Relaxed structures from a DFT study of Re on Si's site in Si3N4 (P31c)

They can include metastable forms and reference structures, such as a clean host or a free molecule. Learned potentials proposed many of the starting structures, and made any amorphous part.

A periodic cell (N48ReSi35, charge +3), relaxed in r2SCAN:
84
Lattice="3.8763 -6.7139 5.6197 -7.7525 0 5.6197 -3.8763 -6.7139 -5.6197" pbc="T T T"
N -3.878 -6.743 -3.963
N -2.627 -8.863 -2.585
N -6.325 -6.67 -2.586
N -2.62 -4.592 -2.592
N -1.684 -11.202 -1.375
N -5.026 -9.35 -1.284
Si -3.617 -8.395 -1.253
N -8.79 -6.368 -1.255
N -1.033 -6.389 -1.285
N -1.166 -2.61 -1.273
N -3.87 -6.711 -1.162
Si -2.56 -5.574 -1.154
N -5.57 -4.403 -1.235
Si -5.518 -6.136 -1.142
Re -1.285 -10.043 -0.007
Si -6.183 -9.598 -0.003
Si -7.974 -7.251 0.003
Si -0.196 -7.101 0.012
Si -5.219 -3.26 0.028
Si -2.308 -2.89 0.003
N -2.641 -8.839 0.219
N -6.332 -6.731 0.233
N -2.664 -4.578 0.225
N -5.533 -9.028 1.518
N -8.797 -6.99 1.526
N -1.03 -7.028 1.527
N -5.032 -4.09 1.54
N -1.689 -2.321 1.537
N -1.163 -10.865 1.641
Si -10.293 -7.846 1.627
Si -5.515 -7.296 1.649
N -3.882 -6.707 1.646
Si -3.569 -4.995 1.647
Si 0.37 -11.799 1.685
Si -2.569 -7.78 1.726
Si -1.644 -0.597 1.657
N -3.895 -11.194 2.496
N -7.749 -4.47 2.492
N -0.009 -4.498 2.497
Si 1.542 -3.824 2.677
Si -4.106 -12.885 2.82
Si -5.247 -10.155 2.795
Si -7.964 -6.152 2.795
Si -0.228 -6.186 2.836
Si -6.174 -3.817 2.804
Si -1.377 -3.456 2.802
Si -9.083 -3.43 2.824
Si -2.383 -10.547 2.926
N -6.54 -11.292 3.023
N -2.658 -8.849 3.042
N 1.399 -6.753 3.017
N -6.337 -6.711 3.039
N -2.632 -4.614 3.03
N -6.544 -2.138 3.033
N -5.017 -9.349 4.338
N -5.552 -4.397 4.324
Si -6.461 -12.313 4.414
N -1.032 -6.414 4.351
Si 2.24 -6.3 4.428
Si -5.49 -6.116 4.434
Si -3.555 -8.401 4.479
N -3.873 -6.714 4.455
Si -2.559 -5.588 4.46
Si -7.425 -1.733 4.458
N 0.002 -8.948 5.313
N -7.675 -8.836 5.274
N -3.869 -2.22 5.302
Si -6.099 -9.597 5.625
Si -0.236 -7.27 5.636
Si -5.209 -3.269 5.584
N -6.748 -11.227 5.779
N -2.629 -8.823 5.85
N -6.31 -6.682 5.849
N 1.417 -6.726 5.849
N -2.658 -4.57 5.835
N -6.503 -2.135 5.847
N -5.563 -9.031 7.147
N -5.027 -4.103 7.113
N -1.029 -7.018 7.167
Si -3.557 -5.02 7.239
Si -2.555 -7.836 7.277
Si -5.49 -7.289 7.252
N -3.872 -6.715 7.272
N -3.87 -6.741 10.077

A periodic cell (N48ReSi35, charge +1, atomic moments summing to 1.8 μB), relaxed in r2SCAN:
84
Lattice="3.8763 -6.7139 5.6197 -7.7525 0 5.6197 -3.8763 -6.7139 -5.6197" pbc="T T T"
N -3.877 -6.741 -3.97
N -2.661 -8.874 -2.602
N -6.335 -6.688 -2.578
N -2.594 -4.606 -2.588
N -1.722 -11.255 -1.46
N -5.034 -9.347 -1.285
N -1.02 -6.37 -1.274
N -1.158 -2.625 -1.27
Si -3.571 -8.423 -1.189
N -3.874 -6.713 -1.172
N -8.797 -6.363 -1.247
Si -2.56 -5.588 -1.153
N -5.599 -4.404 -1.215
Si -5.511 -6.138 -1.147
Re -1.175 -10.11 -0.039
Si -6.18 -9.597 -0.003
Si -7.977 -7.251 0.009
Si -0.202 -7.137 0.018
Si -5.226 -3.263 0.028
Si -2.311 -2.892 0.005
N -2.651 -8.809 0.219
N -6.334 -6.735 0.233
N -2.675 -4.577 0.223
N -5.566 -9.027 1.534
N -8.792 -7 1.537
N -1.04 -7.014 1.528
N -5.026 -4.084 1.545
N -1.696 -2.318 1.536
Si -10.303 -7.85 1.639
Si -3.567 -5.013 1.649
Si 0.328 -11.778 1.713
N -1.148 -10.868 1.723
Si -2.567 -7.828 1.652
Si -5.512 -7.295 1.652
N -3.885 -6.713 1.651
Si -1.643 -0.59 1.654
N -0.036 -4.503 2.445
N -3.888 -11.189 2.505
N -7.738 -4.472 2.483
Si 1.521 -3.842 2.701
Si -4.103 -12.872 2.827
Si -5.238 -10.157 2.8
Si -7.965 -6.153 2.809
Si -0.238 -6.184 2.819
Si -6.171 -3.816 2.803
Si -1.369 -3.453 2.804
Si -9.077 -3.438 2.819
Si -2.354 -10.532 2.906
N -6.532 -11.299 3.024
N -2.657 -8.837 3.041
N 1.375 -6.796 3.016
N -6.331 -6.699 3.043
N -2.643 -4.603 3.034
N -6.543 -2.134 3.03
N -4.99 -9.359 4.34
N -5.554 -4.388 4.324
Si -6.478 -12.309 4.426
N -1.03 -6.402 4.355
Si 2.227 -6.256 4.406
Si -5.494 -6.113 4.448
Si -3.541 -8.397 4.462
N -3.875 -6.708 4.465
Si -2.559 -5.584 4.458
Si -7.429 -1.726 4.458
N -7.612 -8.794 5.25
N -0.002 -8.947 5.314
N -3.871 -2.218 5.295
Si -6.102 -9.571 5.614
Si -0.23 -7.263 5.634
Si -5.211 -3.263 5.589
N -6.759 -11.217 5.787
N 1.422 -6.738 5.84
N -2.668 -4.57 5.838
N -6.498 -2.122 5.838
N -2.624 -8.811 5.851
N -6.31 -6.655 5.862
N -5.531 -9.036 7.144
N -5.041 -4.093 7.107
N -1.028 -7.012 7.171
Si -3.574 -5.005 7.248
Si -2.558 -7.825 7.275
Si -5.5 -7.292 7.253
N -3.878 -6.706 7.279
N -3.88 -6.747 10.073

A periodic cell (N48ReSi35, charge -1), relaxed in r2SCAN:
84
Lattice="3.8763 -6.7139 5.6197 -7.7525 0 5.6197 -3.8763 -6.7139 -5.6197" pbc="T T T"
N -3.878 -6.731 -3.994
N -2.702 -8.868 -2.631
N -6.339 -6.703 -2.575
N -2.581 -4.625 -2.616
N -5.036 -9.348 -1.287
N -8.789 -6.391 -1.261
N -1.015 -6.359 -1.274
N -1.153 -2.64 -1.273
Si -3.534 -8.439 -1.158
N -3.88 -6.71 -1.184
Si -5.51 -6.136 -1.151
Si -2.564 -5.588 -1.178
N -5.659 -4.405 -1.16
Re -1.014 -10.232 0.008
Si -6.174 -9.597 -0.005
Si -7.974 -7.258 0.006
Si -0.216 -7.177 0.018
Si -5.239 -3.259 0.041
Si -2.315 -2.892 -0.002
N -2.633 -8.819 0.205
N -6.33 -6.749 0.233
N -2.686 -4.578 0.212
N -5.589 -9.03 1.545
N -8.782 -7.019 1.537
N -1.051 -7.009 1.53
N -1.709 -2.312 1.53
Si -2.562 -7.876 1.605
Si -10.319 -7.839 1.633
Si -3.563 -5.024 1.644
N -5.017 -4.073 1.559
Si -1.637 -0.575 1.645
Si 0.268 -11.736 1.664
Si -5.504 -7.297 1.655
N -3.883 -6.718 1.652
N -1.154 -10.867 1.867
N -0.055 -4.503 2.409
N -3.898 -11.188 2.524
N -7.73 -4.473 2.474
Si 1.505 -3.836 2.718
Si -4.097 -12.872 2.825
Si -5.241 -10.157 2.813
Si -7.971 -6.155 2.81
Si -0.238 -6.186 2.808
Si -6.172 -3.811 2.805
Si -9.085 -3.45 2.805
Si -1.365 -3.446 2.8
Si -2.366 -10.513 2.935
N -6.529 -11.305 3.024
N 1.358 -6.826 3.027
N -6.327 -6.69 3.041
N -2.65 -4.595 3.034
N -6.54 -2.129 3.026
N -2.672 -8.82 3.053
N 2.129 -4.552 4.103
N -4.977 -9.354 4.34
N -5.563 -4.38 4.326
Si -6.467 -12.311 4.437
N -1.034 -6.391 4.354
Si 2.237 -6.194 4.403
Si -7.437 -1.714 4.45
Si -3.549 -8.383 4.46
N -3.884 -6.693 4.473
Si -5.508 -6.108 4.463
Si -2.564 -5.577 4.458
N -7.563 -8.783 5.245
N -0.011 -8.948 5.312
N -3.869 -2.224 5.285
Si -6.108 -9.578 5.615
Si -0.225 -7.255 5.624
Si -5.216 -3.256 5.59
N -6.619 -11.254 5.802
N 1.421 -6.742 5.833
N -2.675 -4.567 5.842
N -6.497 -2.11 5.822
N -2.628 -8.794 5.855
N -6.322 -6.627 5.877
N -5.502 -9.033 7.144
N -5.051 -4.074 7.101
N -1.028 -7.006 7.164
Si -2.566 -7.809 7.275
Si -5.517 -7.292 7.26
N -3.889 -6.695 7.28
Si -3.593 -4.99 7.262
N -3.875 -6.744 10.062

A periodic cell (N48ReSi35, charge -3), relaxed in r2SCAN:
84
Lattice="3.8763 -6.7139 5.6197 -7.7525 0 5.6197 -3.8763 -6.7139 -5.6197" pbc="T T T"
Si -5.471 -7.022 -3.959
N -3.719 -6.818 -4.023
N -2.61 -8.882 -2.579
N -2.633 -4.579 -2.607
N -6.444 -6.899 -2.456
N -1.747 -11.256 -1.319
N -4.995 -9.342 -1.276
N -1.02 -6.318 -1.283
N -5.605 -4.374 -1.308
N -1.148 -2.63 -1.28
Si -3.502 -8.413 -1.151
N -3.886 -6.693 -1.203
N -8.813 -6.383 -1.242
Si -5.531 -6.108 -1.201
Si -2.584 -5.552 -1.176
Si -6.138 -9.591 -0.009
Si -7.938 -7.256 -0.012
Si -0.231 -7.139 0.017
Si -5.259 -3.292 -0.042
Si -2.302 -2.81 0.036
N -2.615 -8.738 0.215
N -6.314 -6.7 0.237
N -2.665 -4.536 0.214
Re -0.991 -10.189 0.343
N -5.57 -9.014 1.543
N -8.71 -7.064 1.542
N -1.048 -6.922 1.531
N -5.036 -4.077 1.518
N -1.676 -2.237 1.544
Si -10.235 -7.912 1.643
Si -2.54 -7.842 1.619
Si -5.483 -7.273 1.642
Si -3.551 -4.988 1.631
Si 0.219 -11.777 1.693
N -3.87 -6.676 1.659
N -1.486 -11.902 1.796
N -3.882 -11.191 2.495
N -7.744 -4.466 2.475
N -0.004 -4.456 2.469
Si -2.2 -10.533 2.573
Si -4.092 -12.875 2.84
Si -5.194 -10.158 2.811
Si -7.959 -6.155 2.806
Si -0.218 -6.134 2.808
Si -6.17 -3.813 2.787
Si -9.111 -3.435 2.801
Si -1.341 -3.384 2.78
Si 1.583 -3.855 2.858
N -6.507 -11.304 3.017
N -2.702 -8.815 3.018
N 1.385 -6.771 2.988
N -6.314 -6.677 3.038
N -2.627 -4.565 3.024
N -6.534 -2.133 3.02
N -5.015 -9.34 4.346
N -1.026 -6.391 4.343
N -5.531 -4.385 4.31
Si -6.483 -12.302 4.439
Si -3.551 -8.415 4.429
Si 2.22 -6.202 4.408
Si -2.551 -5.571 4.437
N -3.866 -6.697 4.467
Si -5.486 -6.113 4.45
Si -7.424 -1.719 4.46
N -0.036 -8.972 5.295
N -7.633 -8.749 5.278
N -3.841 -2.235 5.297
Si -6.17 -9.564 5.617
Si -0.232 -7.29 5.611
Si -5.181 -3.285 5.607
N 1.42 -6.895 5.74
N -6.655 -11.241 5.792
N -2.638 -8.814 5.835
N -2.665 -4.564 5.83
N -6.459 -2.157 5.812
N -6.314 -6.612 5.861
N -5.494 -9.018 7.129
N -5.024 -4.089 7.148
Si -5.504 -7.28 7.237
N -1.034 -7.01 7.151
Si -2.557 -7.827 7.254
N -3.871 -6.701 7.262
Si -3.559 -4.999 7.26
N -3.88 -6.749 10.046

A periodic cell (N48ReSi35, charge -3, atomic moments summing to 1.7 μB), relaxed in r2SCAN:
84
Lattice="3.8763 -6.7139 5.6197 -7.7525 0 5.6197 -3.8763 -6.7139 -5.6197" pbc="T T T"
Si -5.473 -7.009 -3.975
N -3.722 -6.826 -3.998
N -2.623 -8.889 -2.581
N -2.629 -4.583 -2.583
N -6.44 -6.859 -2.478
N -1.677 -11.262 -1.407
N -5.003 -9.337 -1.276
N -1.034 -6.336 -1.273
N -5.605 -4.365 -1.3
N -1.161 -2.629 -1.275
Si -3.52 -8.403 -1.167
N -3.897 -6.684 -1.198
N -8.826 -6.38 -1.236
Si -5.538 -6.099 -1.198
Si -2.582 -5.557 -1.154
Si -6.145 -9.59 -0.003
Si -7.95 -7.253 -0.011
Si -0.242 -7.214 0.001
Si -5.271 -3.275 -0.033
Si -2.313 -2.811 0.04
N -2.665 -8.704 0.233
N -6.324 -6.697 0.233
N -2.676 -4.533 0.226
Re -1.213 -10.187 0.419
N -5.581 -9.011 1.549
N -8.72 -7.066 1.544
N -1.058 -6.953 1.527
N -5.05 -4.07 1.519
N -1.686 -2.228 1.542
Si -10.238 -7.922 1.646
Si -5.497 -7.267 1.646
Si -3.567 -4.98 1.641
Si 0.273 -11.799 1.715
Si -2.564 -7.835 1.66
N -3.888 -6.663 1.674
N -1.438 -11.856 1.753
N -3.887 -11.185 2.516
N -7.762 -4.469 2.48
N -0.015 -4.462 2.464
Si -2.218 -10.504 2.626
Si -4.107 -12.866 2.844
Si -5.209 -10.153 2.828
Si -7.975 -6.16 2.816
Si -0.233 -6.145 2.796
Si 1.585 -3.861 2.825
Si -6.189 -3.814 2.784
Si -9.121 -3.429 2.804
Si -1.347 -3.383 2.777
N -6.514 -11.312 3.02
N 1.362 -6.791 2.985
N -6.328 -6.669 3.035
N -2.639 -4.558 3.03
N -6.55 -2.133 3.023
N -2.758 -8.795 3.061
N -1.042 -6.389 4.338
N -5.548 -4.383 4.305
Si -6.507 -12.303 4.446
N -5.054 -9.353 4.377
Si 2.212 -6.197 4.382
Si -2.566 -5.569 4.441
Si -3.602 -8.407 4.467
N -3.891 -6.685 4.486
Si -5.51 -6.11 4.455
Si -7.437 -1.723 4.464
N -7.697 -8.805 5.187
N -0.045 -8.961 5.303
N -3.846 -2.228 5.287
Si -6.253 -9.566 5.622
Si -0.243 -7.277 5.611
Si -5.186 -3.279 5.589
N 1.406 -6.863 5.735
N -6.703 -11.261 5.818
N -2.666 -4.563 5.835
N -6.465 -2.154 5.811
N -2.659 -8.811 5.851
N -6.338 -6.643 5.85
N -5.538 -9.027 7.129
N -5.031 -4.086 7.115
Si -5.527 -7.292 7.232
N -1.046 -7.002 7.155
Si -2.571 -7.821 7.264
N -3.893 -6.702 7.269
Si -3.571 -4.999 7.262
N -3.893 -6.76 10.053

A periodic cell (N48ReSi35, charge -2, atomic moments summing to 0.9 μB), relaxed in r2SCAN:
84
Lattice="3.8763 -6.7139 5.6197 -7.7525 0 5.6197 -3.8763 -6.7139 -5.6197" pbc="T T T"
Si -5.46 -7.034 -3.976
N -3.713 -6.844 -4.001
N -2.599 -8.892 -2.57
N -2.626 -4.572 -2.609
N -6.414 -6.836 -2.496
N -1.754 -11.275 -1.318
N -4.991 -9.333 -1.277
N -1.023 -6.337 -1.279
N -5.597 -4.364 -1.325
N -1.147 -2.628 -1.276
Si -3.514 -8.392 -1.173
N -3.888 -6.678 -1.209
N -8.807 -6.38 -1.245
Si -5.528 -6.097 -1.197
Si -2.578 -5.549 -1.168
Si -6.137 -9.591 -0.009
Si -7.941 -7.258 -0.011
Si -0.23 -7.144 0.03
Si -5.255 -3.284 -0.045
Si -2.299 -2.812 0.038
N -2.619 -8.682 0.208
N -6.315 -6.698 0.228
N -2.662 -4.535 0.217
Re -1.155 -10.137 0.302
N -5.561 -9.012 1.54
N -8.715 -7.062 1.541
N -1.052 -6.93 1.542
N -5.039 -4.075 1.51
N -1.673 -2.234 1.544
Si -10.22 -7.937 1.646
Si -2.561 -7.808 1.641
Si -5.49 -7.27 1.64
Si -3.555 -4.976 1.635
N -1.392 -11.804 1.714
Si 0.31 -11.841 1.683
N -3.881 -6.663 1.665
N -3.882 -11.195 2.481
N -7.742 -4.474 2.482
N -0.005 -4.46 2.471
Si -2.229 -10.536 2.596
Si -4.096 -12.878 2.832
Si -5.2 -10.159 2.808
Si -7.957 -6.162 2.811
Si -0.221 -6.136 2.816
Si 1.58 -3.867 2.849
Si -6.167 -3.817 2.786
Si -9.093 -3.43 2.807
Si -1.342 -3.385 2.78
N -6.509 -11.305 3.023
N -2.702 -8.818 3.02
N 1.384 -6.778 2.987
N -6.318 -6.689 3.039
N -2.628 -4.562 3.028
N -6.536 -2.138 3.021
N -1.027 -6.392 4.347
N -5.526 -4.391 4.308
Si -6.483 -12.308 4.436
N -5.026 -9.351 4.353
Si -3.557 -8.416 4.439
Si 2.22 -6.226 4.403
Si -5.487 -6.118 4.447
Si -2.553 -5.571 4.44
N -3.868 -6.702 4.467
Si -7.418 -1.727 4.463
N -0.03 -8.968 5.292
N -7.657 -8.784 5.337
N -3.839 -2.233 5.295
Si -6.167 -9.574 5.632
Si -0.235 -7.289 5.615
Si -5.174 -3.292 5.603
N -6.682 -11.252 5.807
N -2.639 -8.817 5.835
N 1.417 -6.876 5.752
N -2.662 -4.564 5.833
N -6.454 -2.165 5.814
N -6.316 -6.63 5.855
N -5.494 -9.023 7.133
N -5.023 -4.094 7.148
Si -5.501 -7.283 7.236
N -1.034 -7.016 7.154
Si -2.558 -7.833 7.256
N -3.871 -6.705 7.266
Si -3.556 -5.004 7.259
N -3.878 -6.756 10.058

A periodic cell (N48ReSi35, atomic moments summing to 0.9 μB), relaxed in r2SCAN:
84
Lattice="3.8763 -6.7139 5.6197 -7.7525 0 5.6197 -3.8763 -6.7139 -5.6197" pbc="T T T"
N -3.878 -6.736 -3.982
N -2.679 -8.874 -2.617
N -6.338 -6.694 -2.575
N -2.58 -4.619 -2.596
N -5.029 -9.345 -1.284
N -1.015 -6.364 -1.272
N -1.155 -2.632 -1.27
Si -3.543 -8.427 -1.163
N -3.876 -6.708 -1.18
N -8.794 -6.367 -1.248
Si -2.558 -5.59 -1.159
N -5.621 -4.401 -1.195
Si -5.509 -6.134 -1.149
Re -1.108 -10.21 -0.063
Si -6.173 -9.594 -0.004
Si -7.974 -7.251 0.009
Si -0.221 -7.165 0.025
Si -5.231 -3.262 0.033
Si -2.312 -2.893 0.005
N -2.641 -8.805 0.215
N -6.332 -6.737 0.233
N -2.679 -4.577 0.22
N -5.582 -9.026 1.541
N -8.788 -7.006 1.538
N -1.054 -7.004 1.534
N -1.7 -2.315 1.535
Si -2.57 -7.855 1.623
Si -10.309 -7.845 1.639
Si -3.564 -5.018 1.648
N -5.021 -4.078 1.551
Si 0.299 -11.762 1.707
Si -5.509 -7.293 1.654
N -3.886 -6.713 1.652
Si -1.64 -0.584 1.654
N -1.13 -10.844 1.784
N -0.043 -4.505 2.43
N -3.882 -11.181 2.513
N -7.732 -4.473 2.479
Si 1.513 -3.838 2.693
Si -4.099 -12.863 2.828
Si -5.233 -10.155 2.804
Si -7.968 -6.154 2.814
Si -0.243 -6.188 2.815
Si -6.17 -3.815 2.803
Si -9.078 -3.445 2.813
Si -1.364 -3.448 2.806
Si -2.342 -10.512 2.908
N -6.524 -11.304 3.022
N 1.359 -6.827 3.019
N -6.33 -6.693 3.043
N -2.646 -4.597 3.036
N -6.54 -2.132 3.029
N -2.664 -8.824 3.05
N 2.137 -4.571 4.11
N -4.986 -9.355 4.341
N -5.558 -4.385 4.325
Si -6.477 -12.308 4.432
N -1.032 -6.395 4.358
Si 2.223 -6.252 4.399
Si -3.545 -8.389 4.462
N -3.881 -6.699 4.472
Si -5.504 -6.112 4.458
Si -2.562 -5.58 4.458
Si -7.431 -1.723 4.455
N -0.005 -8.946 5.318
N -7.606 -8.796 5.269
N -3.867 -2.217 5.287
Si -6.113 -9.565 5.61
Si -0.231 -7.258 5.634
Si -5.208 -3.257 5.584
N -6.726 -11.227 5.794
N 1.42 -6.739 5.84
N -2.67 -4.566 5.839
N -6.495 -2.116 5.831
N -2.624 -8.801 5.854
N -6.32 -6.652 5.869
N -5.513 -9.039 7.141
N -5.042 -4.083 7.098
N -1.029 -7.004 7.172
Si -2.562 -7.817 7.277
Si -5.51 -7.297 7.253
N -3.885 -6.7 7.281
Si -3.579 -4.998 7.252
N -3.88 -6.749 10.066

A periodic cell (N48ReSi35, charge +2, atomic moments summing to 0.9 μB), relaxed in r2SCAN:
84
Lattice="3.8763 -6.7139 5.6197 -7.7525 0 5.6197 -3.8763 -6.7139 -5.6197" pbc="T T T"
N -3.879 -6.738 -3.964
N -2.643 -8.871 -2.593
N -6.334 -6.677 -2.579
N -2.615 -4.592 -2.59
N -1.74 -11.239 -1.39
N -5.022 -9.348 -1.278
N -1.033 -6.375 -1.278
N -1.165 -2.615 -1.268
Si -3.59 -8.399 -1.226
N -3.876 -6.707 -1.168
N -8.798 -6.366 -1.247
Si -2.567 -5.574 -1.152
N -5.589 -4.402 -1.229
Si -5.518 -6.134 -1.143
Re -1.222 -10.041 -0.033
Si -6.181 -9.595 0
Si -7.979 -7.251 0.01
Si -0.197 -7.103 0.019
Si -5.229 -3.262 0.027
Si -2.313 -2.888 0.008
N -2.625 -8.807 0.211
N -6.336 -6.73 0.234
N -2.675 -4.574 0.227
N -5.544 -9.025 1.527
N -8.798 -6.992 1.534
N -1.04 -7.017 1.529
N -5.034 -4.086 1.544
N -1.696 -2.319 1.543
Si -10.301 -7.847 1.635
Si 0.341 -11.781 1.697
N -1.175 -10.873 1.657
Si -2.572 -7.803 1.696
Si -5.515 -7.291 1.652
N -3.885 -6.708 1.652
Si -3.572 -5.002 1.651
Si -1.645 -0.593 1.659
N -3.901 -11.194 2.501
N -7.748 -4.469 2.492
N -0.027 -4.501 2.469
Si 1.528 -3.842 2.707
Si -4.111 -12.88 2.826
Si -5.247 -10.156 2.799
Si -7.967 -6.151 2.804
Si -0.238 -6.183 2.831
Si -6.175 -3.815 2.807
Si -1.373 -3.455 2.806
Si -9.084 -3.43 2.824
Si -2.374 -10.549 2.907
N -6.542 -11.292 3.027
N -2.659 -8.849 3.04
N 1.383 -6.773 3.02
N -6.336 -6.703 3.043
N -2.641 -4.606 3.036
N -6.548 -2.135 3.034
N -5.008 -9.352 4.34
N -5.554 -4.39 4.327
Si -6.475 -12.309 4.421
N -1.034 -6.408 4.357
Si 2.225 -6.276 4.426
Si -5.492 -6.112 4.442
Si -3.549 -8.4 4.47
N -3.875 -6.711 4.461
Si -2.561 -5.585 4.462
Si -7.431 -1.726 4.461
N -7.638 -8.794 5.247
N -0.005 -8.949 5.317
N -3.871 -2.22 5.305
Si -6.103 -9.579 5.622
Si -0.238 -7.269 5.639
Si -5.213 -3.267 5.594
N -6.76 -11.213 5.78
N -2.666 -4.567 5.839
N -6.503 -2.126 5.844
N -2.632 -8.818 5.852
N -6.31 -6.658 5.861
N 1.414 -6.74 5.851
N -5.55 -9.029 7.147
N -5.039 -4.099 7.12
N -1.034 -7.017 7.172
Si -3.569 -5.009 7.247
Si -2.563 -7.831 7.277
Si -5.498 -7.286 7.257
N -3.878 -6.708 7.278
N -3.881 -6.741 10.078

A periodic cell (N48ReSi35, charge -5), relaxed in r2SCAN:
84
Lattice="3.8763 -6.7139 5.6197 -7.7525 0 5.6197 -3.8763 -6.7139 -5.6197" pbc="T T T"
N -3.717 -6.723 -4.098
Si -5.453 -6.93 -3.965
N -2.678 -8.839 -2.662
N -2.629 -4.569 -2.618
N -6.449 -6.895 -2.469
N -1.715 -11.172 -1.389
N -5.014 -9.328 -1.293
N -3.924 -6.635 -1.282
N -8.825 -6.506 -1.291
N -1.025 -6.372 -1.287
N -1.156 -2.604 -1.274
Si -3.557 -8.341 -1.243
Si -5.548 -6.073 -1.216
Si -2.579 -5.551 -1.203
N -5.642 -4.346 -1.212
Si -6.124 -9.589 0.006
Si -7.921 -7.269 -0.024
Si -0.261 -7.304 0.006
Si -5.271 -3.25 0.017
Si -2.304 -2.815 0.042
N -2.642 -8.582 0.071
N -6.299 -6.715 0.224
N -2.667 -4.537 0.206
Re -1.417 -10.246 0.619
Si 0.268 -11.624 1.532
N -8.691 -7.072 1.529
N -1.012 -6.959 1.539
N -5.015 -4.056 1.55
N -1.673 -2.214 1.531
N -5.564 -9.013 1.555
Si -2.312 -8.149 1.65
Si -10.256 -7.844 1.594
Si -5.427 -7.26 1.639
Si -3.542 -5.049 1.629
N -3.834 -6.709 1.675
N -1.517 -11.849 1.902
N -0.012 -4.445 2.448
N -7.742 -4.46 2.505
N -3.927 -11.181 2.64
Si -2.251 -10.472 2.749
Si -7.962 -6.159 2.81
Si -0.212 -6.134 2.787
Si -6.174 -3.804 2.795
Si 1.574 -3.811 2.821
Si -9.118 -3.429 2.805
Si -1.351 -3.374 2.76
Si -4.1 -12.884 2.851
Si -5.227 -10.115 2.879
N -6.527 -11.287 3.049
N -6.312 -6.664 3.021
N 1.393 -6.749 3.004
N -2.63 -4.554 3.022
N -6.544 -2.118 3.026
N -2.792 -8.784 3.165
N -1.024 -6.371 4.337
N -5.554 -4.373 4.321
N -5.111 -9.243 4.384
Si 2.245 -6.102 4.4
Si -2.554 -5.554 4.437
Si -6.414 -12.29 4.478
Si -3.643 -8.357 4.518
N -3.891 -6.639 4.522
Si -5.521 -6.107 4.457
Si -7.438 -1.677 4.454
N -0.037 -8.943 5.32
N -3.827 -2.246 5.295
N -7.736 -8.939 5.366
Si -0.216 -7.252 5.607
Si -5.187 -3.263 5.591
Si -6.237 -9.629 5.667
N 1.424 -6.809 5.737
N -6.348 -6.674 5.834
N -2.641 -4.56 5.85
N -6.455 -2.123 5.787
N -6.203 -11.338 5.852
N -2.668 -8.789 5.884
N -1.041 -6.978 7.14
N -5.028 -4.063 7.118
N -5.507 -9.005 7.153
Si -5.533 -7.281 7.24
Si -2.569 -7.793 7.278
N -3.892 -6.679 7.278
Si -3.565 -4.978 7.28
N -3.867 -6.703 10.041

A periodic cell (N48ReSi35, charge -5, atomic moments summing to 1.6 μB), relaxed in r2SCAN:
84
Lattice="3.8763 -6.7139 5.6197 -7.7525 0 5.6197 -3.8763 -6.7139 -5.6197" pbc="T T T"
N -3.708 -6.763 -4.1
Si -5.449 -6.933 -3.943
N -2.671 -8.847 -2.633
N -2.616 -4.582 -2.616
N -6.462 -6.932 -2.45
N -1.739 -11.18 -1.394
N -5 -9.338 -1.28
N -3.923 -6.642 -1.255
N -8.829 -6.54 -1.308
N -1.034 -6.378 -1.277
N -1.152 -2.603 -1.274
Si -3.539 -8.352 -1.201
Si -5.549 -6.061 -1.238
Si -2.584 -5.55 -1.206
N -5.666 -4.331 -1.21
Si -6.122 -9.591 0.007
Si -7.927 -7.273 -0.029
Si -0.264 -7.327 -0.003
Si -5.273 -3.237 0.004
Si -2.297 -2.805 0.039
N -2.661 -8.578 0.154
N -6.308 -6.698 0.22
N -2.671 -4.53 0.207
Re -1.304 -10.283 0.598
Si 0.291 -11.675 1.507
N -8.687 -7.089 1.535
N -1.035 -6.977 1.545
N -5.029 -4.037 1.548
N -1.677 -2.219 1.537
N -5.565 -9.004 1.554
Si -10.249 -7.868 1.606
Si -2.55 -7.86 1.639
Si -5.486 -7.253 1.639
Si -3.554 -4.974 1.633
N -3.882 -6.647 1.679
N -1.474 -11.889 1.999
N -0.02 -4.451 2.435
N -7.741 -4.464 2.516
N -3.938 -11.2 2.619
Si -2.278 -10.514 2.713
Si -4.1 -12.906 2.848
Si -7.978 -6.16 2.815
Si -0.207 -6.137 2.789
Si -6.183 -3.8 2.806
Si 1.566 -3.818 2.823
Si -9.121 -3.433 2.804
Si -1.343 -3.369 2.767
Si -5.226 -10.122 2.874
N -6.321 -6.657 3.031
N 1.394 -6.749 3.009
N -2.634 -4.544 3.031
N -6.547 -2.117 3.018
N -6.529 -11.286 3.052
N -2.789 -8.767 3.075
N -1.027 -6.366 4.336
N -5.546 -4.379 4.322
N -5.074 -9.25 4.366
Si 2.257 -6.095 4.426
Si -2.555 -5.55 4.447
Si -6.394 -12.294 4.481
Si -3.618 -8.365 4.472
N -3.888 -6.645 4.502
Si -5.524 -6.114 4.47
Si -7.433 -1.674 4.455
N -7.679 -8.928 5.265
N -0.032 -8.936 5.316
N -3.824 -2.252 5.299
Si -0.211 -7.244 5.607
Si -5.183 -3.271 5.596
Si -6.208 -9.653 5.662
N -6.088 -11.362 5.848
N 1.427 -6.804 5.757
N -6.357 -6.67 5.849
N -6.454 -2.14 5.79
N -2.66 -8.773 5.855
N -2.643 -4.561 5.857
N -1.044 -6.985 7.133
N -5.031 -4.069 7.124
N -5.505 -9.006 7.153
Si -5.531 -7.285 7.246
Si -2.572 -7.795 7.265
N -3.892 -6.68 7.269
Si -3.568 -4.981 7.288
N -3.856 -6.701 10.038
